Tetragonal MoW6Al from first principles

MoW6Al was derived from TaW6Al (P4/mmm; itself made from TaW3 by substitution) by replacing Ta by Mo.

Structure relaxed by r2SCAN in the program VASP. Also run on that structure: the hybrid HSE06 (VASP) and LDA (GPAW). Relaxed separately: the machine-learned potential MACE-MPA-0.

Computing times, on virtual CPUs of a shared Intel Xeon server
Method | k-points | One run
r2SCAN (VASP) | 9×9×6 | not given
r2SCAN (GPAW) | 9×9×6 | 2.7 min on 8 CPUs
LDA (GPAW) | 9×9×6 | 3.3 min on 2 CPUs
OFR2 (VASP) | 9×9×6 | not given
rSCAN (VASP) | 9×9×6 | not given
HSE06 (VASP) | 8×8×6 | not given
MACE-MPA-0 | n/a | under 1 s on 1 CPU
PBEsol+DMFT (w2dynamics) | 10×10×6 | not given
One run is the wall time to compute the 8-atom cell from scratch, at fixed geometry with those k-points, plus any analysis of its bands, orbitals and charges, which differs between methods. HSE06 (VASP) takes its exact exchange from every second k-point along each axis. DMFT's k-points and times are for primitive cells, which can have fewer atoms, and one run covers its bands and all the iterations of its loop.

HSE06 tends to make a metal's bands too wide and its moments too large, so a GGA is often nearer to measurement. The density of states is a broadened average over interpolated bands, and can be 20% or more from the value at the Fermi level itself.

data_MoW6Al
_symmetry_space_group_name_H-M 'P4/mmm'
_symmetry_Int_Tables_number 123
_cell_length_a 4.443
_cell_length_b 4.443
_cell_length_c 6.388
_cell_angle_alpha 90
_cell_angle_beta 90
_cell_angle_gamma 90
loop_
_atom_site_label
_atom_site_fract_x
_atom_site_fract_y
_atom_site_fract_z
Al1 0.5 0.5 0.5
Mo1 0 0 0
W1 0 0.5 0.2452
W2 0 0 0.5
W3 0.5 0.5 0

Formation energy (eV/atom): r2SCAN gives 0.051, MACE-MPA-0 gives 0.063
Volume per atom (Å³): r2SCAN gives 15.76, MACE-MPA-0 gives 15.88
Bulk modulus (GPa): MACE-MPA-0 gives 299
Density of states at E_F (states/eV per atom): r2SCAN gives 0.54, HSE06 gives 0.38, LDA gives 0.61

It has no band gap in r2SCAN, and the states at the Fermi level are mainly W d. It has none in HSE06 either. Dynamical mean-field theory (PBEsol+DMFT in w2dynamics; U = 3.2 eV and J = 0.53 eV on Mo d) describes the paramagnet at 600 K. Such results depend on U and J. The paramagnet is a Fermi liquid. It has a mass enhancement of 1.0 and no large unscreened d moment.

At 0 K, MACE-MPA-0 finds no imaginary vibration in a supercell of 64 atoms. In r2SCAN it is unstable against its elements.